Relaxed structures: Fe3NiB2

Films of Fe3NiB2 with (110) faces were cut to different thicknesses. Each has the bulk's composition, and bare surfaces. Indices refer to the conventional cell of the ordered crystal (Fmm2). On the tetragonal axes of the simpler crystal in which Fe and Ni aren't told apart, (110) is of the type {112}. The in-plane lattice was held at the bulk's, and all atoms relaxed.

Fe3NiB2 (Fmm2), spin-polarized, relaxed in LDA (VASP):
{"group": "Fmm2", "cell": {"a": 4.092, "b": 6.929, "c": 7.033}, "sites": [["B", "8b", 0.25, 0.25, 0.2504], ["Fe", "4a", 0, 0, 0.3346], ["Fe", "8c", 0, 0.1636, 0.001], ["Ni", "4a", 0, 0, 0.6626]]}

The (110) surface of Fe3NiB2 (Fmm2), 3.5 Å film, spin-polarized, relaxed in LDA (VASP):
12
Lattice="4.0237 0 0 0 7.0332 0 0 0 15.9149" pbc="T T F"
Fe 2.026 3.506 6.761
Fe 1.088 1.223 7.039
Ni 1.034 5.79 6.997
B 3.098 1.883 7.217
B 3.081 5.175 7.174
Fe 3.019 0.006 7.96
Fe 0.103 3.523 7.955
B 0.041 1.658 8.741
B 0.023 5.4 8.698
Ni 2.088 2.274 8.918
Fe 2.033 4.74 8.876
Fe 1.096 7.022 9.154

The (110) surface of Fe3NiB2 (Fmm2), 5.3 Å film, spin-polarized, relaxed in LDA (VASP):
18
Lattice="4.0237 0 0 0 7.0332 0 0 0 17.6767" pbc="T T F"
Fe 2.059 3.52 6.595
Fe 1.052 1.174 7.101
B 3.088 1.81 7.141
Ni 1.039 5.83 7.112
B 3.109 5.238 7.172
Fe 0.115 3.508 7.66
Fe 3.042 0.011 8.111
B 0.069 1.731 8.838
Ni 2.081 2.369 8.838
Fe 2.081 4.681 8.838
B 0.069 5.302 8.838
Fe 1.12 0.011 9.565
Fe 0.024 3.508 10.017
B 1.075 1.81 10.536
B 1.053 5.238 10.505
Fe 3.11 1.174 10.576
Ni 3.123 5.83 10.565
Fe 2.103 3.52 11.082

The (110) surface of Fe3NiB2 (Fmm2), 7.0 Å film, spin-polarized, relaxed in LDA (VASP):
24
Lattice="4.0237 0 0 0 7.0332 0 0 0 19.4386" pbc="T T F"
Fe 2.03 3.515 6.612
Fe 1.064 1.202 7.097
Ni 1.043 5.812 7.091
B 3.068 1.827 7.158
B 3.082 5.22 7.161
Fe 0.086 3.506 7.675
Fe 3.042 0.004 8.06
B 0.045 1.757 8.81
B 0.041 5.273 8.785
Ni 2.05 2.376 8.912
Fe 2.042 4.674 8.879
Fe 1.108 7.032 9.358
Fe 0.071 3.516 10.081
Ni 3.153 5.893 10.527
Fe 3.16 1.157 10.56
B 1.134 5.274 10.629
B 1.139 1.756 10.654
Fe 2.161 3.521 11.379
Fe 1.094 7.023 11.764
B 2.121 1.704 12.277
Ni 0.136 2.296 12.348
Fe 0.115 4.719 12.342
B 2.134 5.344 12.281
Fe 3.172 7.031 12.826
